AgBiSe (Pnma)

This crystal was derived from AgSbSe (Pnma) by replacing Sb by Bi.

How was it computed?
We optimised the atoms and lattice with plane-wave r2SCAN in our DFT code, keeping the symmetry. We then ran the hybrid HSE06 (our DFT code) on the result. For comparison we relaxed it with PBEsol (our DFT code).

Computing times, on virtual CPUs of a shared AMD EPYC server
Method | k-points | One run
r2SCAN (our DFT code) | 2×6×4 | 1.8 min on 1 CPU
PBEsol (our DFT code) | 2×6×4 | 61 s on 1 CPU
LAK (VASP) | 2×6×4 | not given
HSE06 (our DFT code) | 2×6×4 | 76 s on 6 CPUs
One run is the wall time to compute the 12-atom cell from scratch, at fixed geometry with those k-points, plus any analysis of its bands, orbitals and charges, which differs between methods.

Spin-orbit coupling is left out of the properties listed below, though the crystal holds Bi.

Where are the atoms?
The crystal is orthorhombic (Pnma). Its primitive cell in extended XYZ format, in Å:
12
Lattice="12.7207 0 0 0 4.5131 0 0 0 6.4623" pbc="T T T"
Se 4.251 1.128 2.121
Se 8.47 3.385 4.341
Se 2.11 3.385 5.352
Se 10.611 1.128 1.11
Ag 2.503 1.128 0.148
Ag 10.218 3.385 6.314
Ag 3.857 3.385 3.38
Ag 8.863 1.128 3.083
Bi 0.337 1.128 2.251
Bi 12.384 3.385 4.211
Bi 6.023 3.385 5.482
Bi 6.697 1.128 0.98

What does the calculation predict?
Band gap (eV): r2SCAN gives 0.00, HSE06 gives 0.21, PBEsol gives 0.00
Formation energy (eV/atom): r2SCAN gives −0.111, PBEsol gives −0.025
Volume per atom (Å³): r2SCAN gives 30.92, PBEsol gives 29.61
Bulk modulus (GPa): PBEsol gives 34
Shear modulus (GPa): PBEsol gives 5
Debye temperature from elasticity (K): PBEsol gives 86

It has no band gap in r2SCAN. Local-orbital PBEsol in the program SIESTA has no result, as its relaxation didn't settle in 14 steps.

What is known of its stability?
At 0 K, r2SCAN finds a vibration that is very soft or unstable, though PBEsol finds no imaginary vibration at the zone centre.